Computed properties of La6PS5 (C2/m)

The starting structure is a calculated one from the Alexandria database (agm006124521).

r2SCAN: meta-GGA DFT (our DFT code), gave the structure
HSE06: hybrid DFT (our DFT code), at the r2SCAN geometry
PBEsol: plane-wave DFT (our DFT code), relaxed for itself

Computing times, on virtual CPUs of a shared AMD EPYC server
Method | k-points | One run
r2SCAN (our DFT code) | 5×5×5 | 2 min on 1 CPU
r2SCAN (VASP) | 5×5×5 | not given
PBEsol (our DFT code) | 5×5×5 | 80 s on 1 CPU
r2SCAN+SOC (our DFT code) | 5×5×5 | 84 s on 4 CPUs
HSE06 (our DFT code) | 5×5×5 | 78 s on 6 CPUs
One run is the wall time to compute the 12-atom cell from scratch, at fixed geometry with those k-points, plus any analysis of its bands, orbitals and charges, which differs between methods.

The formation energy's elemental references include orthorhombic P and the S8 molecule. HSE06 tends to make a metal's bands too wide and its moments too large, so a GGA is often nearer to measurement. The density of states is a broadened average over interpolated bands, and can be 20% or more from the value at the Fermi level itself.

The crystal is monoclinic (C2/m). Its primitive cell in extended XYZ format, in Å:
12
Lattice="3.6261 -6.2873 -0.0008 3.6261 6.2873 -0.0008 -2.4172 0 6.8256" pbc="T T T"
P 0 0 0
S 2.417 0 3.412
S 3.626 -2.1 -0.001
S 3.626 2.1 -0.001
S 2.417 -4.191 3.412
S 2.417 4.191 3.412
La -0.021 0 5.137
La 4.856 0 1.687
La 1.198 2.073 1.692
La 3.637 -2.073 5.132
La 3.637 2.073 5.132
La 1.198 -2.073 1.692

At 0 K, PBEsol finds no imaginary vibration at the zone centre.

Property | Method and value
Formation energy (eV/atom) | r2SCAN gives −2.378, PBEsol gives −2.162
Volume per atom (Å³) | r2SCAN gives 25.93, PBEsol gives 24.84
Bulk modulus (GPa) | PBEsol gives 88
Density of states within 0.4 eV of E_F (states/eV per atom) | r2SCAN gives 0.50, HSE06 gives 0.40, PBEsol gives 0.50
Shear modulus (GPa) | PBEsol gives 45

It has no band gap in r2SCAN, and the states at the Fermi level are mainly La d. It has none in HSE06 either. N12 in the program VASP disagrees on the density of states within 0.4 eV of E_F, giving 0.71 states/eV per atom.